Relaxed structures: C3H6N6O5

Hydrostatic pressure was applied to C3H6N6O5. The atoms and the lattice relaxed at each pressure.

C3H6N6O5 (P21/c), relaxed in r2SCAN+D3(BJ) (doubtful: two programs disagree under rVV10):
{"group": "P2_1/c", "cell": {"a": 10.034, "b": 7.758, "c": 9.977, "beta": 103.37}, "sites": [["C", "4e", 0.2217, 0.5258, 0.6156], ["C", "4e", 0.248, 0.5338, 0.7641], ["C", "4e", 0.3518, 0.6095, 0.9671], ["H", "4e", 0.0243, 0.503, 0.173], ["H", "4e", 0.0505, 0.2053, 0.6577], ["H", "4e", 0.1568, 0.0877, 0.7794], ["H", "4e", 0.1595, 0.0602, 0.6114], ["H", "4e", 0.457, 0.6551, 0.1633], ["H", "4e", 0.4813, 0.2402, 0.9634], ["N", "4e", 0.0989, 0.0889, 0.6803], ["N", "4e", 0.1196, 0.6286, 0.5379], ["N", "4e", 0.1868, 0.0434, 0.347], ["N", "4e", 0.2524, 0.5045, 0.9801], ["N", "4e", 0.3132, 0.067, 0.0592], ["N", "4e", 0.443, 0.6913, 0.0639], ["O", "4e", 0.0533, 0.7198, 0.6023], ["O", "4e", 0.0941, 0.6288, 0.4097], ["O", "4e", 0.3084, 0.0733, 0.9337], ["O", "4e", 0.3546, 0.6345, 0.8339], ["O", "4e", 0.4053, 0.1455, 0.1429]]}

C3H6N6O5 (P21/c), relaxed in rVV10 (doubtful: two programs disagree under rVV10):
{"group": "P2_1/c", "cell": {"a": 10.02, "b": 7.814, "c": 10.061, "beta": 103.63}, "sites": [["C", "4e", 0.2225, 0.5263, 0.6171], ["C", "4e", 0.2486, 0.534, 0.7653], ["C", "4e", 0.3527, 0.6102, 0.9692], ["H", "4e", 0.0246, 0.5043, 0.1735], ["H", "4e", 0.0507, 0.2049, 0.6591], ["H", "4e", 0.1588, 0.0865, 0.7813], ["H", "4e", 0.1613, 0.0602, 0.6127], ["H", "4e", 0.4596, 0.6546, 0.166], ["H", "4e", 0.4797, 0.2373, 0.9595], ["N", "4e", 0.1, 0.0881, 0.6817], ["N", "4e", 0.1195, 0.6298, 0.5393], ["N", "4e", 0.1873, 0.045, 0.3476], ["N", "4e", 0.2533, 0.5033, 0.9813], ["N", "4e", 0.314, 0.0679, 0.0609], ["N", "4e", 0.4436, 0.6934, 0.0668], ["O", "4e", 0.0529, 0.7227, 0.6041], ["O", "4e", 0.0925, 0.6297, 0.4099], ["O", "4e", 0.3098, 0.0735, 0.9344], ["O", "4e", 0.3557, 0.6365, 0.8356], ["O", "4e", 0.4069, 0.1492, 0.1451]]}

C3H6N6O5 (P21/c), relaxed in HSE06+D3(BJ):
{"group": "P2_1/c", "cell": {"a": 10.001, "b": 8.009, "c": 9.95, "beta": 103.11}, "sites": [["C", "4e", 0.2226, 0.5277, 0.6169], ["C", "4e", 0.25, 0.5354, 0.7657], ["C", "4e", 0.3527, 0.6097, 0.9678], ["H", "4e", 0.0223, 0.5002, 0.1733], ["H", "4e", 0.0516, 0.2004, 0.6555], ["H", "4e", 0.1558, 0.0867, 0.779], ["H", "4e", 0.1598, 0.0562, 0.6115], ["H", "4e", 0.4586, 0.6564, 0.1634], ["H", "4e", 0.4812, 0.2434, 0.9653], ["N", "4e", 0.0984, 0.0871, 0.6796], ["N", "4e", 0.1212, 0.6294, 0.5413], ["N", "4e", 0.1886, 0.0383, 0.349], ["N", "4e", 0.2535, 0.5086, 0.9811], ["N", "4e", 0.3109, 0.0653, 0.0589], ["N", "4e", 0.4439, 0.6901, 0.0635], ["O", "4e", 0.0602, 0.7204, 0.6074], ["O", "4e", 0.0923, 0.6286, 0.4141], ["O", "4e", 0.3032, 0.0735, 0.9338], ["O", "4e", 0.3557, 0.6323, 0.835], ["O", "4e", 0.4024, 0.1416, 0.1406]]}

C3H6N6O5 (P21/c), at 1.5 GPa, relaxed in r2SCAN+D3(BJ) (doubtful: two programs disagree under rVV10):
{"group": "P2_1/c", "cell": {"a": 9.861, "b": 7.458, "c": 9.934, "beta": 103.9}, "sites": [["C", "4e", 0.2223, 0.5208, 0.6113], ["C", "4e", 0.2453, 0.5263, 0.7603], ["C", "4e", 0.348, 0.602, 0.9664], ["H", "4e", 0.0329, 0.517, 0.1738], ["H", "4e", 0.0465, 0.2029, 0.6644], ["H", "4e", 0.161, 0.0683, 0.6076], ["H", "4e", 0.1658, 0.0844, 0.7796], ["H", "4e", 0.4507, 0.645, 0.1661], ["H", "4e", 0.4853, 0.2374, 0.9555], ["N", "4e", 0.1026, 0.086, 0.6814], ["N", "4e", 0.1205, 0.6287, 0.5312], ["N", "4e", 0.1842, 0.0602, 0.3408], ["N", "4e", 0.2492, 0.0127, 0.4757], ["N", "4e", 0.3204, 0.0696, 0.0583], ["N", "4e", 0.4375, 0.687, 0.0672], ["O", "4e", 0.0444, 0.7134, 0.5927], ["O", "4e", 0.1043, 0.6401, 0.4035], ["O", "4e", 0.3209, 0.0707, 0.9333], ["O", "4e", 0.3512, 0.6334, 0.8336], ["O", "4e", 0.4123, 0.1518, 0.1444]]}

C3H6N6O5 (P21/c), at 1.5 GPa, relaxed in rVV10 (doubtful: two programs disagree under rVV10):
{"group": "P2_1/c", "cell": {"a": 9.829, "b": 7.531, "c": 10.028, "beta": 104.39}, "sites": [["C", "4e", 0.2231, 0.52, 0.6108], ["C", "4e", 0.2451, 0.5238, 0.7593], ["C", "4e", 0.3474, 0.5999, 0.9667], ["H", "4e", 0.0353, 0.5231, 0.1733], ["H", "4e", 0.0459, 0.1979, 0.6677], ["H", "4e", 0.1619, 0.0693, 0.6072], ["H", "4e", 0.1702, 0.079, 0.7802], ["H", "4e", 0.4511, 0.6422, 0.1675], ["H", "4e", 0.4865, 0.2357, 0.9523], ["N", "4e", 0.1043, 0.082, 0.6822], ["N", "4e", 0.1207, 0.6295, 0.5305], ["N", "4e", 0.1844, 0.0659, 0.3385], ["N", "4e", 0.2494, 0.0182, 0.4743], ["N", "4e", 0.3223, 0.0705, 0.0588], ["N", "4e", 0.4357, 0.6868, 0.0689], ["O", "4e", 0.0418, 0.7126, 0.5919], ["O", "4e", 0.1058, 0.6449, 0.4022], ["O", "4e", 0.3244, 0.0702, 0.9332], ["O", "4e", 0.3506, 0.6337, 0.834], ["O", "4e", 0.4151, 0.1556, 0.1458]]}

C3H6N6O5 (P21/c), at 1.5 GPa, relaxed in HSE06+D3(BJ):
{"group": "P2_1/c", "cell": {"a": 9.83, "b": 7.658, "c": 9.897, "beta": 103.7}, "sites": [["C", "4e", 0.2239, 0.522, 0.6134], ["C", "4e", 0.2486, 0.5273, 0.763], ["C", "4e", 0.3496, 0.6031, 0.9685], ["H", "4e", 0.03, 0.5116, 0.1749], ["H", "4e", 0.0462, 0.2018, 0.6611], ["H", "4e", 0.161, 0.0655, 0.609], ["H", "4e", 0.1632, 0.0876, 0.78], ["H", "4e", 0.4532, 0.648, 0.1678], ["H", "4e", 0.4851, 0.2387, 0.9562], ["N", "4e", 0.101, 0.0872, 0.6812], ["N", "4e", 0.1223, 0.629, 0.5357], ["N", "4e", 0.1877, 0.0563, 0.344], ["N", "4e", 0.2515, 0.0087, 0.4782], ["N", "4e", 0.319, 0.0682, 0.058], ["N", "4e", 0.4386, 0.6877, 0.0683], ["O", "4e", 0.053, 0.7165, 0.5997], ["O", "4e", 0.1007, 0.6362, 0.408], ["O", "4e", 0.3161, 0.0713, 0.933], ["O", "4e", 0.3528, 0.6319, 0.8359], ["O", "4e", 0.4115, 0.1475, 0.142]]}

C3H6N6O5 (P21/c), at 3 GPa, relaxed in r2SCAN+D3(BJ):
{"group": "P2_1/c", "cell": {"a": 9.753, "b": 7.258, "c": 9.878, "beta": 104.11}, "sites": [["C", "4e", 0.2231, 0.5195, 0.608], ["C", "4e", 0.2443, 0.5223, 0.7575], ["C", "4e", 0.3465, 0.5966, 0.9661], ["H", "4e", 0.0378, 0.529, 0.1711], ["H", "4e", 0.0448, 0.1982, 0.6698], ["H", "4e", 0.1615, 0.0729, 0.6043], ["H", "4e", 0.171, 0.0764, 0.7787], ["H", "4e", 0.4471, 0.6366, 0.1685], ["H", "4e", 0.4872, 0.2363, 0.9498], ["N", "4e", 0.1047, 0.0809, 0.6812], ["N", "4e", 0.1201, 0.6295, 0.5269], ["N", "4e", 0.1829, 0.0701, 0.3366], ["N", "4e", 0.2478, 0.024, 0.4729], ["N", "4e", 0.3247, 0.0691, 0.0563], ["N", "4e", 0.4351, 0.6825, 0.0699], ["O", "4e", 0.0376, 0.7083, 0.5868], ["O", "4e", 0.1087, 0.6482, 0.3997], ["O", "4e", 0.3282, 0.0663, 0.9313], ["O", "4e", 0.35, 0.6328, 0.8333], ["O", "4e", 0.4168, 0.1543, 0.1434]]}

C3H6N6O5 (P21/c), at 3 GPa, relaxed in rVV10:
{"group": "P2_1/c", "cell": {"a": 9.743, "b": 7.326, "c": 9.961, "beta": 104.62}, "sites": [["C", "4e", 0.2237, 0.5188, 0.6071], ["C", "4e", 0.2441, 0.5195, 0.7563], ["C", "4e", 0.346, 0.594, 0.9663], ["H", "4e", 0.041, 0.5378, 0.1687], ["H", "4e", 0.0436, 0.1905, 0.6727], ["H", "4e", 0.1626, 0.074, 0.6039], ["H", "4e", 0.1748, 0.0688, 0.779], ["H", "4e", 0.4481, 0.6336, 0.1699], ["H", "4e", 0.4888, 0.2348, 0.9472], ["N", "4e", 0.1062, 0.0751, 0.6813], ["N", "4e", 0.1201, 0.6302, 0.526], ["N", "4e", 0.1838, 0.0767, 0.3342], ["N", "4e", 0.2488, 0.0305, 0.4715], ["N", "4e", 0.3266, 0.0691, 0.0562], ["N", "4e", 0.4332, 0.6821, 0.0713], ["O", "4e", 0.0342, 0.7058, 0.5858], ["O", "4e", 0.1104, 0.6548, 0.3986], ["O", "4e", 0.331, 0.0649, 0.9304], ["O", "4e", 0.3491, 0.6331, 0.8334], ["O", "4e", 0.42, 0.1563, 0.1442]]}

C3H6N6O5 (P21/c), at 3 GPa, relaxed in HSE06+D3(BJ):
{"group": "P2_1/c", "cell": {"a": 9.715, "b": 7.412, "c": 9.862, "beta": 104.19}, "sites": [["C", "4e", 0.2237, 0.5203, 0.6096], ["C", "4e", 0.2462, 0.5233, 0.7595], ["C", "4e", 0.3474, 0.5983, 0.9673], ["H", "4e", 0.0368, 0.5246, 0.1731], ["H", "4e", 0.0451, 0.1976, 0.6673], ["H", "4e", 0.1624, 0.0703, 0.6058], ["H", "4e", 0.1704, 0.0797, 0.7797], ["H", "4e", 0.4498, 0.6406, 0.1692], ["H", "4e", 0.4868, 0.2365, 0.9511], ["N", "4e", 0.1045, 0.0821, 0.6815], ["N", "4e", 0.1212, 0.6298, 0.5298], ["N", "4e", 0.1854, 0.0669, 0.3388], ["N", "4e", 0.2495, 0.0202, 0.4743], ["N", "4e", 0.3235, 0.0685, 0.057], ["N", "4e", 0.436, 0.6844, 0.0701], ["O", "4e", 0.0433, 0.7107, 0.5911], ["O", "4e", 0.1068, 0.6458, 0.4029], ["O", "4e", 0.3246, 0.0679, 0.9324], ["O", "4e", 0.3504, 0.6321, 0.8349], ["O", "4e", 0.4158, 0.1507, 0.1429]]}

C3H6N6O5 (P21/c), at 6 GPa, relaxed in r2SCAN+D3(BJ):
{"group": "P2_1/c", "cell": {"a": 9.616, "b": 6.923, "c": 9.83, "beta": 104.32}, "sites": [["C", "4e", 0.2214, 0.5277, 0.605], ["C", "4e", 0.2401, 0.5292, 0.7544], ["C", "4e", 0.3465, 0.5949, 0.9656], ["H", "4e", 0.0404, 0.532, 0.1677], ["H", "4e", 0.0643, 0.2021, 0.6928], ["H", "4e", 0.1647, 0.0785, 0.6013], ["H", "4e", 0.1876, 0.0484, 0.7779], ["H", "4e", 0.4466, 0.6258, 0.1705], ["H", "4e", 0.4836, 0.2341, 0.9427], ["N", "4e", 0.1148, 0.6361, 0.5203], ["N", "4e", 0.1152, 0.0753, 0.6847], ["N", "4e", 0.177, 0.07, 0.3316], ["N", "4e", 0.2446, 0.0302, 0.469], ["N", "4e", 0.3259, 0.0657, 0.0566], ["N", "4e", 0.4374, 0.6771, 0.0727], ["O", "4e", 0.0244, 0.7091, 0.5766], ["O", "4e", 0.1073, 0.6574, 0.3938], ["O", "4e", 0.3359, 0.058, 0.9329], ["O", "4e", 0.3495, 0.6392, 0.8331], ["O", "4e", 0.4144, 0.1603, 0.1455]]}

C3H6N6O5 (P21/c), at 6 GPa, relaxed in rVV10:
{"group": "P2_1/c", "cell": {"a": 9.632, "b": 6.985, "c": 9.896, "beta": 104.66}, "sites": [["C", "4e", 0.2223, 0.5274, 0.604], ["C", "4e", 0.2401, 0.5266, 0.7532], ["C", "4e", 0.346, 0.5918, 0.9658], ["H", "4e", 0.0413, 0.5385, 0.1652], ["H", "4e", 0.0651, 0.1954, 0.6973], ["H", "4e", 0.1646, 0.0795, 0.6008], ["H", "4e", 0.1908, 0.0394, 0.7772], ["H", "4e", 0.4469, 0.6222, 0.1722], ["H", "4e", 0.4852, 0.2338, 0.9402], ["N", "4e", 0.115, 0.6369, 0.5194], ["N", "4e", 0.1162, 0.0698, 0.6848], ["N", "4e", 0.1777, 0.0759, 0.3293], ["N", "4e", 0.2453, 0.0366, 0.4678], ["N", "4e", 0.3275, 0.0656, 0.056], ["N", "4e", 0.4356, 0.6758, 0.0743], ["O", "4e", 0.0218, 0.7067, 0.576], ["O", "4e", 0.1084, 0.6635, 0.3925], ["O", "4e", 0.3387, 0.0567, 0.9314], ["O", "4e", 0.349, 0.6389, 0.8332], ["O", "4e", 0.4168, 0.1624, 0.1457]]}

C3H6N6O5 (P21/c), at 6 GPa, relaxed in HSE06+D3(BJ):
{"group": "P2_1/c", "cell": {"a": 9.574, "b": 7.049, "c": 9.808, "beta": 104.4}, "sites": [["C", "4e", 0.2221, 0.5262, 0.6062], ["C", "4e", 0.2419, 0.5279, 0.7562], ["C", "4e", 0.3469, 0.596, 0.9666], ["H", "4e", 0.0379, 0.5271, 0.1694], ["H", "4e", 0.0634, 0.2029, 0.6907], ["H", "4e", 0.1649, 0.0759, 0.6032], ["H", "4e", 0.1854, 0.052, 0.7798], ["H", "4e", 0.4487, 0.6306, 0.1714], ["H", "4e", 0.4837, 0.2338, 0.9441], ["N", "4e", 0.1138, 0.077, 0.6855], ["N", "4e", 0.1164, 0.6354, 0.5227], ["N", "4e", 0.1794, 0.0691, 0.3336], ["N", "4e", 0.246, 0.0275, 0.4706], ["N", "4e", 0.3257, 0.0658, 0.0572], ["N", "4e", 0.4378, 0.6793, 0.0729], ["O", "4e", 0.0298, 0.7111, 0.5801], ["O", "4e", 0.1072, 0.6548, 0.3966], ["O", "4e", 0.3336, 0.0602, 0.9337], ["O", "4e", 0.3495, 0.6374, 0.8344], ["O", "4e", 0.415, 0.1565, 0.1451]]}
